Orthorhombic K4Br2IClF4 from first principles

K4Br2IClF4 was modelled from Cs2BrClF2 (I4mm) by replacing 50% of the Cl by I in an ordered pattern, then replacing Cs by K.

Method
We optimised the atoms and lattice with plane-wave r2SCAN in our DFT code, keeping the symmetry. We then ran the hybrid HSE06 (our DFT code) on the result. For comparison we relaxed it with PBEsol (our DFT code).

Computing times, on virtual CPUs of a shared AMD EPYC server
Method | k-points | One run
r2SCAN (our DFT code) | 4×4×4 | 71 s on 1 CPU
PBEsol (our DFT code) | 4×4×4 | 47 s on 1 CPU
r2SCAN+SOC (our DFT code) | 4×4×4 | 90 s on 2 CPUs
DD-PBE0 (VASP) | 3×3×3 | not given
HSE06 (our DFT code) | 3×3×3 | 50 s on 2 CPUs
One run is the wall time to compute the 12-atom cell from scratch, at fixed geometry with those k-points, plus any analysis of its bands, orbitals and charges, which differs between methods. One run of DD-PBE0 (VASP) leaves out the run for its permittivity. Semilocal runs correct the energies, forces and stresses of HSE06 (our DFT code) for a coarse k-mesh, and a single run's time leaves them out.

Spin-orbit coupling is left out of the properties listed below, though the crystal holds I. The formation energy's elemental references include the Br2 molecule and the I2 molecule. The HSE06 k-mesh is coarse, which can put its gap about 0.05 eV off.

Structure
The crystal is orthorhombic (Amm2). Its primitive cell in fractional coordinates:
a, b, c = 5.452, 5.438, 10.243 Å; α, β, γ = 90°, 105.43°, 90°
F 0.513 0 0.026
F 0.0265 0.5 0.0529
F 0.6406 0.5 0.2812
F 0.1389 0 0.2779
I 0.7654 0.5 0.5309
Cl 0.2797 0 0.5594
Br 0.8943 0.5 0.7886
Br 0.3922 0 0.7844
K 0.0083 0 0.0165
K 0.5058 0.5 0.0116
K 0.6485 0 0.2971
K 0.154 0.5 0.308

Properties
Band gap (eV): r2SCAN gives 2.20, HSE06 gives 3.15, PBEsol gives 1.88
Formation energy (eV/atom): r2SCAN gives −2.017, PBEsol gives −1.886
Volume per atom (Å³): r2SCAN gives 24.39, PBEsol gives 23.96
Mean static permittivity: r2SCAN gives 7.2, PBEsol gives 8.4
Bulk modulus (GPa): PBEsol gives 20

In r2SCAN the gap is indirect; the valence edge is mainly Br p, I p and Cl p. The hybrid DD-PBE0 in the program VASP disagrees on the band gap, giving 4.98 eV. Local-orbital LDA in the program SIESTA disagrees on the volume per atom, giving 22.04 Å³.

Stability
At 0 K, r2SCAN finds no imaginary vibration at the zone centre.